Relaxed structures: NaUO4

Biaxial strain was applied to NaUO4 in the (0001) plane. Positive strain is tensile. The atoms and the rest of the lattice relaxed, so that the only stress is the imposed one.

NaUO4 (R-3m), relaxed in r2SCAN (our DFT code):
{"group": "R-3m", "cell": {"a": 3.978, "c": 17.507}, "sites": [["Na", "3b", 0, 0, 0.5], ["O", "6c", 0, 0, 0.1059], ["O", "6c", 0, 0, 0.3378], ["U", "3a", 0, 0, 0]]}

NaUO4 (R-3m), relaxed in rVV10+SOC (our DFT code):
{"group": "R-3m", "cell": {"a": 4.004, "c": 17.496}, "sites": [["Na", "3b", 0, 0, 0.5], ["O", "6c", 0, 0, 0.108], ["O", "6c", 0, 0, 0.3391], ["U", "3a", 0, 0, 0]]}

NaUO4 (R-3m), relaxed in OFR2 (VASP):
{"group": "R-3m", "cell": {"a": 3.95, "c": 17.493}, "sites": [["Na", "3b", 0, 0, 0.5], ["O", "6c", 0, 0, 0.1071], ["O", "6c", 0, 0, 0.3375], ["U", "3a", 0, 0, 0]]}

NaUO4 (R-3m), relaxed in r2SCAN+SOC (our DFT code):
{"group": "R-3m", "cell": {"a": 3.951, "c": 17.589}, "sites": [["Na", "3b", 0, 0, 0.5], ["O", "6c", 0, 0, 0.1056], ["O", "6c", 0, 0, 0.3383], ["U", "3a", 0, 0, 0]]}

NaUO4 (R-3m), relaxed in HSE12s (our DFT code):
{"group": "R-3m", "cell": {"a": 3.963, "c": 17.461}, "sites": [["Na", "3b", 0, 0, 0.5], ["O", "6c", 0, 0, 0.1036], ["O", "6c", 0, 0, 0.3364], ["U", "3a", 0, 0, 0]]}

NaUO4 (R-3m), +1.2% biaxial strain in the (0001) plane, relaxed in r2SCAN (our DFT code):
{"group": "R-3m", "cell": {"a": 4.026, "c": 17.293}, "sites": [["Na", "3b", 0, 0, 0.5], ["O", "6c", 0, 0, 0.1068], ["O", "6c", 0, 0, 0.338], ["U", "3a", 0, 0, 0]]}

NaUO4 (R-3m), +1.2% biaxial strain in the (0001) plane, relaxed in PBEsol (our DFT code):
{"group": "R-3m", "cell": {"a": 3.99, "c": 17.564}, "sites": [["Na", "3b", 0, 0, 0.5], ["O", "6c", 0, 0, 0.1058], ["O", "6c", 0, 0, 0.337], ["U", "3a", 0, 0, 0]]}

NaUO4 (R-3m), +1.2% biaxial strain in the (0001) plane, relaxed in rVV10+SOC (our DFT code):
{"group": "R-3m", "cell": {"a": 4.052, "c": 17.277}, "sites": [["Na", "3b", 0, 0, 0.5], ["O", "6c", 0, 0, 0.109], ["O", "6c", 0, 0, 0.3392], ["U", "3a", 0, 0, 0]]}

NaUO4 (R-3m), +1.2% biaxial strain in the (0001) plane, relaxed in OFR2 (VASP):
{"group": "R-3m", "cell": {"a": 3.998, "c": 17.302}, "sites": [["Na", "3b", 0, 0, 0.5], ["O", "6c", 0, 0, 0.1079], ["O", "6c", 0, 0, 0.3376], ["U", "3a", 0, 0, 0]]}

NaUO4 (R-3m), +1.2% biaxial strain in the (0001) plane, relaxed in r2SCAN+SOC (our DFT code):
{"group": "R-3m", "cell": {"a": 3.999, "c": 17.38}, "sites": [["Na", "3b", 0, 0, 0.5], ["O", "6c", 0, 0, 0.1065], ["O", "6c", 0, 0, 0.3384], ["U", "3a", 0, 0, 0]]}

NaUO4 (R-3m), +1.2% biaxial strain in the (0001) plane, relaxed in HSE12s (our DFT code):
{"group": "R-3m", "cell": {"a": 4.011, "c": 17.248}, "sites": [["Na", "3b", 0, 0, 0.5], ["O", "6c", 0, 0, 0.1045], ["O", "6c", 0, 0, 0.3368], ["U", "3a", 0, 0, 0]]}

NaUO4 (R-3m), +2.4% biaxial strain in the (0001) plane, relaxed in r2SCAN (our DFT code):
{"group": "R-3m", "cell": {"a": 4.074, "c": 17.081}, "sites": [["Na", "3b", 0, 0, 0.5], ["O", "6c", 0, 0, 0.1077], ["O", "6c", 0, 0, 0.3384], ["U", "3a", 0, 0, 0]]}

NaUO4 (R-3m), +2.4% biaxial strain in the (0001) plane, relaxed in PBEsol (our DFT code):
{"group": "R-3m", "cell": {"a": 4.037, "c": 17.36}, "sites": [["Na", "3b", 0, 0, 0.5], ["O", "6c", 0, 0, 0.1066], ["O", "6c", 0, 0, 0.3373], ["U", "3a", 0, 0, 0]]}

NaUO4 (R-3m), +2.4% biaxial strain in the (0001) plane, relaxed in rVV10+SOC (our DFT code):
{"group": "R-3m", "cell": {"a": 4.1, "c": 17.063}, "sites": [["Na", "3b", 0, 0, 0.5], ["O", "6c", 0, 0, 0.11], ["O", "6c", 0, 0, 0.3393], ["U", "3a", 0, 0, 0]]}

NaUO4 (R-3m), +2.4% biaxial strain in the (0001) plane, relaxed in OFR2 (VASP):
{"group": "R-3m", "cell": {"a": 4.045, "c": 17.088}, "sites": [["Na", "3b", 0, 0, 0.5], ["O", "6c", 0, 0, 0.1089], ["O", "6c", 0, 0, 0.3379], ["U", "3a", 0, 0, 0]]}

NaUO4 (R-3m), +2.4% biaxial strain in the (0001) plane, relaxed in r2SCAN+SOC (our DFT code):
{"group": "R-3m", "cell": {"a": 4.046, "c": 17.173}, "sites": [["Na", "3b", 0, 0, 0.5], ["O", "6c", 0, 0, 0.1074], ["O", "6c", 0, 0, 0.3385], ["U", "3a", 0, 0, 0]]}

NaUO4 (R-3m), +2.4% biaxial strain in the (0001) plane, relaxed in HSE12s (our DFT code):
{"group": "R-3m", "cell": {"a": 4.058, "c": 17.036}, "sites": [["Na", "3b", 0, 0, 0.5], ["O", "6c", 0, 0, 0.1054], ["O", "6c", 0, 0, 0.3372], ["U", "3a", 0, 0, 0]]}

NaUO4 (R-3m), +3.6% biaxial strain in the (0001) plane, relaxed in r2SCAN (our DFT code):
{"group": "R-3m", "cell": {"a": 4.122, "c": 16.873}, "sites": [["Na", "3b", 0, 0, 0.5], ["O", "6c", 0, 0, 0.1087], ["O", "6c", 0, 0, 0.3387], ["U", "3a", 0, 0, 0]]}

NaUO4 (R-3m), +3.6% biaxial strain in the (0001) plane, relaxed in PBEsol (our DFT code):
{"group": "R-3m", "cell": {"a": 4.085, "c": 17.154}, "sites": [["Na", "3b", 0, 0, 0.5], ["O", "6c", 0, 0, 0.1075], ["O", "6c", 0, 0, 0.3377], ["U", "3a", 0, 0, 0]]}

NaUO4 (R-3m), +3.6% biaxial strain in the (0001) plane, relaxed in rVV10+SOC (our DFT code):
{"group": "R-3m", "cell": {"a": 4.148, "c": 16.853}, "sites": [["Na", "3b", 0, 0, 0.5], ["O", "6c", 0, 0, 0.111], ["O", "6c", 0, 0, 0.3395], ["U", "3a", 0, 0, 0]]}

NaUO4 (R-3m), +3.6% biaxial strain in the (0001) plane, relaxed in OFR2 (VASP):
{"group": "R-3m", "cell": {"a": 4.092, "c": 16.878}, "sites": [["Na", "3b", 0, 0, 0.5], ["O", "6c", 0, 0, 0.1099], ["O", "6c", 0, 0, 0.3382], ["U", "3a", 0, 0, 0]]}

NaUO4 (R-3m), +3.6% biaxial strain in the (0001) plane, relaxed in r2SCAN+SOC (our DFT code):
{"group": "R-3m", "cell": {"a": 4.093, "c": 16.969}, "sites": [["Na", "3b", 0, 0, 0.5], ["O", "6c", 0, 0, 0.1084], ["O", "6c", 0, 0, 0.3388], ["U", "3a", 0, 0, 0]]}

NaUO4 (R-3m), +3.6% biaxial strain in the (0001) plane, relaxed in HSE12s (our DFT code):
{"group": "R-3m", "cell": {"a": 4.106, "c": 16.827}, "sites": [["Na", "3b", 0, 0, 0.5], ["O", "6c", 0, 0, 0.1064], ["O", "6c", 0, 0, 0.3377], ["U", "3a", 0, 0, 0]]}

NaUO4 (R-3m), +3.6% biaxial strain in the (0001) plane, relaxed in HSE06 (our DFT code):
{"group": "R-3m", "cell": {"a": 4.112, "c": 17.033}, "sites": [["Na", "3b", 0, 0, 0.5], ["O", "6c", 0, 0, 0.1062], ["O", "6c", 0, 0, 0.3374], ["U", "3a", 0, 0, 0]]}

NaUO4 (R-3m), +3.6% biaxial strain in the (0001) plane, other dimensions held, relaxed in r2SCAN (our DFT code):
{"group": "R-3m", "cell": {"a": 4.122, "c": 17.5}, "sites": [["Na", "3b", 0, 0, 0.5], ["O", "6c", 0, 0, 0.1052], ["O", "6c", 0, 0, 0.3381], ["U", "3a", 0, 0, 0]]}

NaUO4 (R-3m), +3.6% biaxial strain in the (0001) plane, other dimensions held, relaxed in PBEsol (our DFT code):
{"group": "R-3m", "cell": {"a": 4.085, "c": 17.769}, "sites": [["Na", "3b", 0, 0, 0.5], ["O", "6c", 0, 0, 0.1042], ["O", "6c", 0, 0, 0.3371], ["U", "3a", 0, 0, 0]]}

NaUO4 (R-3m), +3.6% biaxial strain in the (0001) plane, other dimensions held, relaxed in rVV10+SOC (our DFT code):
{"group": "R-3m", "cell": {"a": 4.148, "c": 17.5}, "sites": [["Na", "3b", 0, 0, 0.5], ["O", "6c", 0, 0, 0.1073], ["O", "6c", 0, 0, 0.3388], ["U", "3a", 0, 0, 0]]}

NaUO4 (R-3m), +3.6% biaxial strain in the (0001) plane, other dimensions held, relaxed in OFR2 (VASP):
{"group": "R-3m", "cell": {"a": 4.092, "c": 17.493}, "sites": [["Na", "3b", 0, 0, 0.5], ["O", "6c", 0, 0, 0.1064], ["O", "6c", 0, 0, 0.3376], ["U", "3a", 0, 0, 0]]}

NaUO4 (R-3m), +3.6% biaxial strain in the (0001) plane, other dimensions held, relaxed in r2SCAN+SOC (our DFT code):
{"group": "R-3m", "cell": {"a": 4.093, "c": 17.588}, "sites": [["Na", "3b", 0, 0, 0.5], ["O", "6c", 0, 0, 0.1049], ["O", "6c", 0, 0, 0.3381], ["U", "3a", 0, 0, 0]]}

NaUO4 (R-3m), +3.6% biaxial strain in the (0001) plane, other dimensions held, relaxed in HSE12s (our DFT code):
{"group": "R-3m", "cell": {"a": 4.106, "c": 17.462}, "sites": [["Na", "3b", 0, 0, 0.5], ["O", "6c", 0, 0, 0.1028], ["O", "6c", 0, 0, 0.337], ["U", "3a", 0, 0, 0]]}
